Relaxed structures: Ta3Te2

In Ta3Te2, a fraction x of the Te atoms was replaced by S. Every composition used one cell of 10 atoms with 4 of these sites, and the atoms and the lattice relaxed.

Ta3Te2 (I4/mmm), relaxed in vdW-DF3-opt2 (Quantum ESPRESSO):
{"group": "I4/mmm", "cell": {"a": 3.479, "c": 18.462}, "sites": [["Ta", "2a", 0, 0, 0], ["Ta", "4e", 0, 0, 0.42], ["Te", "4e", 0, 0, 0.1638]]}

Ta3Te2 (I4/mmm), relaxed in HSE06+D3(BJ) (our DFT code):
{"group": "I4/mmm", "cell": {"a": 3.425, "c": 17.52}, "sites": [["Ta", "2a", 0, 0, 0], ["Ta", "4e", 0, 0, 0.4153], ["Te", "4e", 0, 0, 0.17]]}

Ta6Te3S (Amm2), relaxed in rVV10 (our DFT code):
{"group": "Amm2", "cell": {"a": 4.885, "b": 4.887, "c": 18.789}, "sites": [["S", "2a", 0, 0, 0.1385], ["Ta", "2a", 0, 0, 0.4211], ["Ta", "2a", 0, 0, 0.5855], ["Ta", "2a", 0, 0, 0.9998], ["Ta", "2b", 0.5, 0, 0.0854], ["Ta", "2b", 0.5, 0, 0.5031], ["Ta", "2b", 0.5, 0, 0.9212], ["Te", "2a", 0, 0, 0.8362], ["Te", "2b", 0.5, 0, 0.335], ["Te", "2b", 0.5, 0, 0.6742]]}

Ta6Te3S (Amm2), relaxed in vdW-DF3-opt2 (Quantum ESPRESSO):
{"group": "Amm2", "cell": {"a": 4.832, "b": 4.836, "c": 18.488}, "sites": [["S", "2a", 0, 0, 0.1389], ["Ta", "2a", 0, 0, 0.4209], ["Ta", "2a", 0, 0, 0.5858], ["Ta", "2a", 0, 0, 0.9998], ["Ta", "2b", 0.5, 0, 0.0857], ["Ta", "2b", 0.5, 0, 0.503], ["Ta", "2b", 0.5, 0, 0.921], ["Te", "2a", 0, 0, 0.8359], ["Te", "2b", 0.5, 0, 0.3349], ["Te", "2b", 0.5, 0, 0.6741]]}

Ta3TeS (Cmcm), relaxed in r2SCAN+D3(BJ) (our DFT code):
{"group": "Cmcm", "cell": {"a": 4.737, "b": 18.276, "c": 4.763}, "sites": [["S", "4c", 0, 0.3873, 0.75], ["Ta", "4c", 0, 0.1635, 0.25], ["Ta", "4c", 0, 0.2465, 0.75], ["Ta", "4c", 0, 0.3367, 0.25], ["Te", "4c", 0, 0.0742, 0.75]]}

Ta3TeS (Cmcm), relaxed in rVV10 (our DFT code):
{"group": "Cmcm", "cell": {"a": 4.786, "b": 18.836, "c": 4.812}, "sites": [["S", "4c", 0, 0.3866, 0.75], ["Ta", "4c", 0, 0.1651, 0.25], ["Ta", "4c", 0, 0.2468, 0.75], ["Ta", "4c", 0, 0.3351, 0.25], ["Te", "4c", 0, 0.0736, 0.75]]}

Ta3TeS (Cmcm), relaxed in vdW-DF3-opt2 (Quantum ESPRESSO):
{"group": "Cmcm", "cell": {"a": 4.744, "b": 18.436, "c": 4.77}, "sites": [["S", "4c", 0, 0.1128, 0.75], ["Ta", "4c", 0, 0.1643, 0.25], ["Ta", "4c", 0, 0.2533, 0.75], ["Ta", "4c", 0, 0.3355, 0.25], ["Te", "4c", 0, 0.4261, 0.75]]}

Ta3TeS (Cmcm), relaxed in HSE06+D3(BJ) (our DFT code):
{"group": "Cmcm", "cell": {"a": 4.682, "b": 17.149, "c": 4.729}, "sites": [["S", "4c", 0, 0.3965, 0.75], ["Ta", "4c", 0, 0.1581, 0.25], ["Ta", "4c", 0, 0.247, 0.75], ["Ta", "4c", 0, 0.3424, 0.25], ["Te", "4c", 0, 0.0668, 0.75]]}

Ta6TeS3 (Amm2), relaxed in r2SCAN+D3(BJ) (our DFT code):
{"group": "Amm2", "cell": {"a": 4.705, "b": 4.701, "c": 17.065}, "sites": [["S", "2a", 0, 0, 0.8438], ["S", "2b", 0.5, 0, 0.3419], ["S", "2b", 0.5, 0, 0.6464], ["Ta", "2a", 0, 0, 0.4015], ["Ta", "2a", 0, 0, 0.5902], ["Ta", "2a", 0, 0, 0.999], ["Ta", "2b", 0.5, 0, 0.0901], ["Ta", "2b", 0.5, 0, 0.4957], ["Ta", "2b", 0.5, 0, 0.9025], ["Te", "2a", 0, 0, 0.189]]}

Ta6TeS3 (Amm2), relaxed in rVV10 (our DFT code):
{"group": "Amm2", "cell": {"a": 4.757, "b": 4.754, "c": 17.588}, "sites": [["S", "2a", 0, 0, 0.1563], ["S", "2b", 0.5, 0, 0.3552], ["S", "2b", 0.5, 0, 0.6573], ["Ta", "2a", 0, 0, 0.0014], ["Ta", "2a", 0, 0, 0.4114], ["Ta", "2a", 0, 0, 0.5969], ["Ta", "2b", 0.5, 0, 0.0959], ["Ta", "2b", 0.5, 0, 0.5044], ["Ta", "2b", 0.5, 0, 0.9116], ["Te", "2a", 0, 0, 0.8095]]}

Ta6TeS3 (Amm2), relaxed in vdW-DF3-opt2 (Quantum ESPRESSO):
{"group": "Amm2", "cell": {"a": 4.716, "b": 4.712, "c": 17.134}, "sites": [["S", "2a", 0, 0, 0.157], ["S", "2b", 0.5, 0, 0.3533], ["S", "2b", 0.5, 0, 0.6586], ["Ta", "2a", 0, 0, 0.0012], ["Ta", "2a", 0, 0, 0.4103], ["Ta", "2a", 0, 0, 0.5982], ["Ta", "2b", 0.5, 0, 0.0971], ["Ta", "2b", 0.5, 0, 0.5043], ["Ta", "2b", 0.5, 0, 0.9105], ["Te", "2a", 0, 0, 0.8095]]}

Ta3S2 (I4/mmm), relaxed in r2SCAN+D3(BJ) (our DFT code):
{"group": "I4/mmm", "cell": {"a": 3.304, "c": 15.601}, "sites": [["S", "4e", 0, 0, 0.1695], ["Ta", "2a", 0, 0, 0], ["Ta", "4e", 0, 0, 0.3956]]}

Ta3S2 (I4/mmm), relaxed in vdW-DF3-opt2 (Quantum ESPRESSO):
{"group": "I4/mmm", "cell": {"a": 3.318, "c": 15.598}, "sites": [["S", "4e", 0, 0, 0.1704], ["Ta", "2a", 0, 0, 0], ["Ta", "4e", 0, 0, 0.3961]]}
